Relaxed structures: TlInSe2

In TlInSe2, every Se atom was replaced by S or Te. Each began in the structure of TlInSe2, and the atoms and the lattice relaxed within its symmetry.

TlInSe2 (I4/mcm), relaxed in optB88-vdW (CP2K):
{"group": "I4/mcm", "cell": {"a": 8.188, "c": 6.994}, "sites": [["In", "4b", 0, 0.5, 0.25], ["Se", "8h", 0.1744, 0.3256, 0], ["Tl", "4a", 0, 0, 0.25]]}

TlInS2 (I4/mcm), relaxed in PBEsol (GPAW):
{"group": "I4/mcm", "cell": {"a": 7.713, "c": 6.615}, "sites": [["In", "4b", 0, 0.5, 0.25], ["S", "8h", 0.1708, 0.3292, 0], ["Tl", "4a", 0, 0, 0.25]]}

TlInS2 (I4/mcm), relaxed in optB88-vdW (CP2K):
{"group": "I4/mcm", "cell": {"a": 7.907, "c": 6.784}, "sites": [["In", "4b", 0, 0.5, 0.25], ["S", "8h", 0.1688, 0.3312, 0], ["Tl", "4a", 0, 0, 0.25]]}

TlInTe2 (I4/mcm), relaxed in LDA (VASP):
{"group": "I4/mcm", "cell": {"a": 8.296, "c": 7.052}, "sites": [["In", "4b", 0, 0.5, 0.25], ["Te", "8h", 0.1863, 0.3137, 0], ["Tl", "4a", 0, 0, 0.25]]}

TlInTe2 (I4/mcm), relaxed in optB88-vdW (CP2K):
{"group": "I4/mcm", "cell": {"a": 8.673, "c": 7.359}, "sites": [["In", "4b", 0, 0.5, 0.25], ["Te", "8h", 0.1812, 0.3188, 0], ["Tl", "4a", 0, 0, 0.25]]}

TlInS2 (I4/mcm), held on the lattice of TlInSe2, relaxed in r2SCAN (VASP):
{"group": "I4/mcm", "cell": {"a": 8.178, "c": 6.905}, "sites": [["In", "4b", 0, 0.5, 0.25], ["S", "8h", 0.1588, 0.3412, 0], ["Tl", "4a", 0, 0, 0.25]]}

TlInS2 (I4/mcm), held on the lattice of TlInSe2, relaxed in PBEsol (GPAW):
{"group": "I4/mcm", "cell": {"a": 7.966, "c": 6.799}, "sites": [["In", "4b", 0, 0.5, 0.25], ["S", "8h", 0.1638, 0.3362, 0], ["Tl", "4a", 0, 0, 0.25]]}

TlInS2 (I4/mcm), held on the lattice of TlInSe2, relaxed in optB88-vdW (CP2K):
{"group": "I4/mcm", "cell": {"a": 8.189, "c": 6.995}, "sites": [["In", "4b", 0, 0.5, 0.25], ["S", "8h", 0.1616, 0.3384, 0], ["Tl", "4a", 0, 0, 0.25]]}
